Relaxed structures: AuAgTe4

In AuAgTe4, one Te atom in 16 (3-fold site) was replaced by S, Se or Br. All runs used one cell of 24 atoms, in which the atoms and the lattice relaxed.

AuAgTe4 (P2/c), relaxed in PBEsol (VASP):
{"group": "P2/c", "cell": {"a": 8.827, "b": 4.308, "c": 10.127, "beta": 124.46}, "sites": [["Ag", "2f", 0.5, 0.499, 0.75], ["Au", "2a", 0, 0, 0], ["Te", "4g", 0.1855, 0.4367, 0.949], ["Te", "4g", 0.3074, 0.0218, 0.7991]]}

S substituting for Te (3-fold site) in AuAgTe4 (P2/c), 1 in 16, relaxed in PBEsol (VASP) (doubtful: the reference from which the result counts may be unsound):
24
Lattice="-0.0299 -8.7435 -0.0367 8.7767 0.0298 -0.0273 3.1574 -4.3266 8.2567" pbc="T T T"
Au 8.718 -4.358 -0.007
Te 6.821 -1.844 0.297
Te 6.818 -6.241 0.417
Te 4.945 -8.823 1.61
Te 4.936 -4.449 1.64
Ag 2.936 -6.482 2.043
Ag 2.946 -2.099 2.075
Te 0.95 -8.804 2.447
Te 9.642 -4.493 2.502
Te 7.89 -10.561 3.669
S 7.951 -5.88 3.724
Au 5.935 -8.749 4.088
Au 6.049 -4.366 4.083
Te 4.056 -6.867 4.499
Te 4.075 -2.552 4.507
Te 10.932 -8.614 5.742
Te 10.955 -4.248 5.752
Ag 8.915 -6.511 5.988
Ag 8.941 -10.917 6.17
Te 6.979 -8.567 6.53
Te 6.966 -4.207 6.602
Te 5.054 -11.21 7.808
Te 5.063 -6.886 7.865
Au 3.17 -4.355 8.253

Se substituting for Te (3-fold site) in AuAgTe4 (P2/c), 1 in 16, relaxed in PBEsol (VASP) (doubtful: the reference from which the result counts may be unsound):
24
Lattice="-0.0136 -8.7306 -0.0205 8.7987 0.0136 -0.0319 3.1691 -4.3412 8.2923" pbc="T T T"
Au 8.767 -4.361 -0.022
Au 0.008 -0.015 -0.001
Te 6.849 -1.849 0.335
Te 6.847 -6.228 0.403
Te 4.975 -8.815 1.639
Te 4.966 -4.448 1.65
Ag 2.968 -6.483 2.057
Ag 2.962 -2.111 2.081
Te 0.971 -8.797 2.465
Te 9.722 -4.481 2.474
Te 7.918 -10.562 3.697
Se 7.949 -6.035 3.724
Au 5.974 -8.729 4.114
Au 6.025 -4.37 4.111
Te 4.067 -6.864 4.528
Te 4.069 -2.537 4.534
Te 10.972 -8.626 5.774
Te 10.978 -4.264 5.784
Ag 8.961 -6.546 6.095
Ag 8.973 -10.932 6.195
Te 6.997 -8.59 6.571
Te 6.981 -4.238 6.61
Te 5.093 -11.219 7.856
Te 5.095 -6.879 7.892

Br substituting for Te (3-fold site) in AuAgTe4 (P2/c), 1 in 16, relaxed in PBEsol (VASP):
24
Lattice="0.002 -8.6207 0.0255 8.8205 -0.0018 -0.1082 3.1133 -4.3347 8.3246" pbc="T T T"
Au 8.797 -0.023 -0.103
Te 6.888 -1.901 0.315
Te 6.925 -6.159 0.367
Te 4.979 -4.453 1.615
Te 4.924 -8.768 1.652
Ag 2.985 -6.456 2.083
Ag 2.984 -2.108 2.071
Te 1.211 -4.192 2.374
Te 0.974 -8.655 2.525
Te 7.91 -10.533 3.688
Br 7.861 -6.097 3.739
Au 5.942 -8.717 4.143
Au 5.938 -4.312 4.134
Te 4.069 -6.794 4.581
Te 3.993 -2.478 4.612
Te 10.959 -8.581 5.687
Te 10.897 -4.302 5.727
Ag 8.956 -10.827 6.204
Ag 8.918 -6.557 6.153
Te 6.985 -8.606 6.611
Te 6.915 -4.228 6.66
Te 5.079 -6.738 7.832
Te 5.007 -11.089 7.918
Au 3.132 -8.6 8.301
